Trigonal TiSn2S3Se3 from first principles

The starting structure is that of SnS2 (P-3m1), with 1/2 of the S replaced by Se and 1/3 of the Sn replaced by Ti in one ordered arrangement.

How was it computed?
r2SCAN+D3(BJ): meta-GGA DFT (VASP), gave the structure
HSE06: hybrid DFT (VASP), at the r2SCAN+D3(BJ) geometry
PBE+D3(BJ): plane-wave DFT (VASP), relaxed for itself
SevenNet-0+D3(BJ): machine-learned potential, relaxed for itself

Computing times, on virtual CPUs of a shared server
Method | k-points | One run
r2SCAN+D3(BJ) (VASP) | 5×5×5 | not given
r2SCAN+D3(BJ) (GPAW) | 5×5×5 | 6.7 min on 4 CPUs
PBE+D3(BJ) (VASP) | 5×5×5 | not given
r2SCAN+rVV10 (VASP) | 5×5×5 | not given
HSE06 (VASP) | 3×3×3 | not given
SevenNet-0+D3(BJ) | n/a | under 1 s on 1 CPU
One run is the wall time to compute the 9-atom cell from scratch, at fixed geometry with those k-points, plus any analysis of its bands, orbitals and charges, which differs between methods.

The HSE06 k-mesh misses a band edge, which was reached by a step of 0.46 eV along the r2SCAN+D3(BJ) bands. The formation energy's elemental references include the S8 molecule.

What does the calculation predict?
Property | r2SCAN+D3(BJ) | HSE06 | PBE+D3(BJ) | SevenNet-0+D3(BJ)
Band gap (eV) | 0.29 | 0.78 | 0.00 | n/a
Formation energy (eV/atom) | −0.749 | n/a | −0.645 | −0.753
Volume per atom (Å³) | 23.70 | n/a | 23.07 | 21.85
Bulk modulus (GPa) | n/a | n/a | n/a | 36

What is known of its stability?
At 0 K, SevenNet-0+D3(BJ) finds no imaginary vibration in a supercell of 72 atoms.

Where are the atoms?
Trigonal, R3 (No. 146, hexagonal axes), with a = 6.399 Å, c = 18.042 Å
S 9b (0.3359, 0.3326, 0.0799)
Ti 3a (0, 0, 0.6847)
Se 9b (0.0257, 0.3585, 0.2499)
Sn 3a (0, 0, 0.9961), 3a (0, 0, 0.3299)

Ti has 3 S at 2.39 and 3 Se at 2.69 Å; Sn has 3 S at 2.62 and 3 Se at 2.64 to 2.65 Å.